Trigonal Be2CdZnSe4 from first principles

This crystal was modelled from Be2HgZnTe4 (P3m1; itself made from ZnTe by substitution) by replacing Hg by Cd, then replacing Te by Se.

Method
Our DFT code relaxed the cell in r2SCAN, with our DFT code's soft PAW datasets, plane waves to 500 eV, Gaussian smearing of 0.02 eV. That geometry also served for the hybrid HSE06 (our DFT code). A copy was also relaxed with PBEsol (our DFT code).

Computing times, on virtual CPUs of a shared AMD EPYC server
Method | k-points | One run
r2SCAN (our DFT code) | 8×8×2 | 50 s on 1 CPU
PBEsol (our DFT code) | 8×8×2 | 43 s on 1 CPU
r2SCAN+D3(BJ)-ATM (our DFT code) | 8×8×2 | 23 s on 1 CPU
HSE06 (our DFT code) | 6×6×2 | 81 s on 2 CPUs
DD-r2SCANH+SOC (our DFT code) | 4×4×1 | 2.2 min on 2 CPUs
One run is the wall time to compute the 8-atom cell from scratch, at fixed geometry with those k-points, plus any analysis of its bands, orbitals and charges, which differs between methods. One run of DD-r2SCANH+SOC (our DFT code) leaves out the run for its permittivity. Semilocal runs correct the energies, forces and stresses of HSE06 (our DFT code) for a coarse k-mesh, and a single run's time leaves them out.

The HSE06 k-mesh is coarse, which can put its gap about 0.05 eV off.

Structure
data_Be2CdZnSe4
_symmetry_space_group_name_H-M 'P3m1'
_symmetry_Int_Tables_number 156
_cell_length_a 3.878
_cell_length_b 3.878
_cell_length_c 13.08
_cell_angle_alpha 90
_cell_angle_beta 90
_cell_angle_gamma 120
loop_
_atom_site_label
_atom_site_fract_x
_atom_site_fract_y
_atom_site_fract_z
Be1 0.6667 0.3333 0.2691
Be2 0.3333 0.6667 0.4938
Zn1 0.6667 0.3333 0.7337
Se1 0.3333 0.6667 0.2158
Se2 0.6667 0.3333 0.44
Se3 0.3333 0.6667 0.6636
Se4 0.6667 0.3333 0.9183
Cd1 0.3333 0.6667 0.0157

Properties
Property | r2SCAN | HSE06 | PBEsol
Band gap (eV) | 1.83 | 2.30 | 1.27
Formation energy (eV/atom) | −0.778 | n/a | −0.623
Volume per atom (Å³) | 21.30 | n/a | 20.84
Mean static permittivity | 8.8 | n/a | n/a
Bulk modulus (GPa) | n/a | n/a | 65
Harmonic-mean electron mass (m_e) | 0.191 | 0.190 | 0.153

In r2SCAN the gap is direct; the valence edge is mainly Se p. GAM in the program VASP disagrees on the formation energy, giving −0.265 eV/atom.

Stability
At 0 K, r2SCAN finds no imaginary vibration at the zone centre.